Relaxed structures: FePdSi4

One point defect at a time was put into FePdSi4: Si vacancy (7-fold site); Fe vacancy. The perfect cell has 24 atoms. Its lattice was held, and the atoms relaxed.

FePdSi4 (R-3m), relaxed in r2SCAN (VASP):
{"group": "R-3m", "cell": {"a": 3.75, "c": 20.935}, "sites": [["Fe", "3b", 0, 0, 0.5], ["Pd", "3a", 0, 0, 0], ["Si", "6c", 0, 0, 0.1269], ["Si", "6c", 0, 0, 0.3936]]}

FePdSi4 (R-3m), relaxed in PBEsol (VASP):
{"group": "R-3m", "cell": {"a": 3.764, "c": 20.644}, "sites": [["Fe", "3b", 0, 0, 0.5], ["Pd", "3a", 0, 0, 0], ["Si", "6c", 0, 0, 0.1276], ["Si", "6c", 0, 0, 0.3915]]}

A neutral Si vacancy (7-fold site) in FePdSi4 (R-3m), 24-atom cell, relaxed in r2SCAN (VASP):
{"group": "R3m", "cell": {"a": 7.5, "c": 20.935}, "sites": [["Fe", "3a", 0, 0, 0.9931], ["Fe", "9b", 0.0033, 0.5016, 0.0007], ["Pd", "3a", 0, 0, 0.5016], ["Pd", "9b", 0.1681, 0.3362, 0.8329], ["Si", "3a", 0, 0, 0.3754], ["Si", "3a", 0, 0, 0.6301], ["Si", "3a", 0, 0, 0.8875], ["Si", "9b", 0.0032, 0.5016, 0.8935], ["Si", "9b", 0.1676, 0.3352, 0.9609], ["Si", "9b", 0.1683, 0.3366, 0.4412], ["Si", "9b", 0.169, 0.3379, 0.7055]]}

A neutral Si vacancy (7-fold site) in FePdSi4 (R-3m), 24-atom cell, relaxed in PBEsol (VASP):
{"group": "R3m", "cell": {"a": 7.528, "c": 20.644}, "sites": [["Fe", "3a", 0, 0, 0.9896], ["Fe", "9b", 0.0042, 0.5021, 0.0019], ["Pd", "3a", 0, 0, 0.5046], ["Pd", "9b", 0.1723, 0.3447, 0.8315], ["Si", "3a", 0, 0, 0.3758], ["Si", "3a", 0, 0, 0.6321], ["Si", "3a", 0, 0, 0.8815], ["Si", "9b", 0.004, 0.502, 0.8924], ["Si", "9b", 0.1675, 0.335, 0.4445], ["Si", "9b", 0.1682, 0.3363, 0.9609], ["Si", "9b", 0.1701, 0.3402, 0.7047]]}

A neutral Fe vacancy in FePdSi4 (R-3m), 24-atom cell, relaxed in r2SCAN (VASP):
{"group": "R-3m", "cell": {"a": 7.5, "c": 20.935}, "sites": [["Fe", "9e", 0, 0.5, 0], ["Pd", "3b", 0, 0, 0.5], ["Pd", "9d", 0, 0.5, 0.5], ["Si", "6c", 0, 0, 0.0809], ["Si", "6c", 0, 0, 0.3757], ["Si", "18h", 0.0045, 0.5022, 0.8922], ["Si", "18h", 0.0098, 0.5049, 0.3761]]}

A neutral Fe vacancy in FePdSi4 (R-3m), 24-atom cell, relaxed in PBEsol (VASP):
{"group": "R-3m", "cell": {"a": 7.528, "c": 20.644}, "sites": [["Fe", "9e", 0, 0.5, 0], ["Pd", "3b", 0, 0, 0.5], ["Pd", "9d", 0, 0.5, 0.5], ["Si", "6c", 0, 0, 0.0853], ["Si", "6c", 0, 0, 0.375], ["Si", "18h", 0.0043, 0.5022, 0.8903], ["Si", "18h", 0.0077, 0.5038, 0.3745]]}
